Crystal record: K5VO5 (C2/c)

The starting structure is that of Na5NbO5 (C2/c), with Nb replaced by V, and Na replaced by K.

Method
VASP relaxed the atoms and the lattice in PBE+U, with PBE PAW potentials (O, K_sv, V_pv), a 520 eV cutoff, Gaussian smearing of 0.05 eV, U = 3.25 eV on V d and 4×4×2 k-points along the computed cell's own vectors. r2SCAN was run once at that geometry, with no U, from the same starting spins. The spins are collinear and spin–orbit coupling is left out, so no moment has an orbital part. An atom's moment is the part within a sphere round it, so the atoms' moments needn't add up to the cell's.

Computing times, on virtual CPUs of a shared Intel Xeon server
Method | k-points | Work | Runs | Total CPU time
PBE+U (VASP) | 4×4×2 | 1 cell of 22 atoms, relaxed | 4 | 96 min
r2SCAN (VASP) | 4×4×2 | 1 cell of 22 atoms, fixed geometry | 1 | 79 min
A total includes any relaxation, mostly from another method's geometry, and further runs for band edges, spin states, other properties or references, whose cells and meshes can differ.

The PBE+U formation energy is against the pure elements, each relaxed by the same method but with no U on V. It includes the fitted corrections of Wang et al. (2021) that the Materials Project uses: −0.687 eV for each O and −1.700 eV for each V. In a test on known compounds, such values lay typically 0.05 eV per atom from measured enthalpies, and over 0.18 in one case of ten. It doesn't show whether the crystal is stable against other compounds.

Structure
The crystal is monoclinic, C2/c (No. 15), with a = 6.880 Å, b = 11.357 Å, c = 10.848 Å, β = 107.0°. These and the sites are of the conventional cell, and the computed one has 22 atoms.

Element | Site | Position | Spin moment in PBE+U (μB) | Spin moment in r2SCAN (μB)
O | 4e | 0, 0.1898, 1/4 | 0.00 | 0.00
O | 8f | 0.2944, 0.0677, 0.6369 | 0.00 | 0.00
O | 8f | 0.1498, 0.3521, 0.1224 | 0.00 | 0.00
K | 8f | 0.1282, 0.5973, 0.0947 | 0.00 | 0.00
K | 8f | 0.1118, 0.1395, 0.0497 | 0.00 | 0.00
K | 4e | 0, 0.0739, 3/4 | 0.00 | 0.00
V | 4e | 0, 0.3507, 1/4 | 0.00 | 0.00

Results
Property | Method and value
Net spin moment of the 22-atom cell | PBE+U gives 0.00 μB, r2SCAN gives 0.00 μB
Formation energy | PBE+U gives −1.922 eV/atom
Volume | PBE+U gives 18.43 Å³ per atom

In PBE+U the state given has no atom with a moment of 0.1 μB or more, and a gap at the computed k-points. Its spins started with sizes of 3 μB on V. The crystal was first relaxed from a start with parallel spins, and one other pattern of signs was then tried at that geometry. That ended with much the same moments as the first. An order that wasn't tried may lie lower. The relaxation kept the symmetry of the atoms and their starting spins. Any distortions of under 0.02 Å were then averaged out.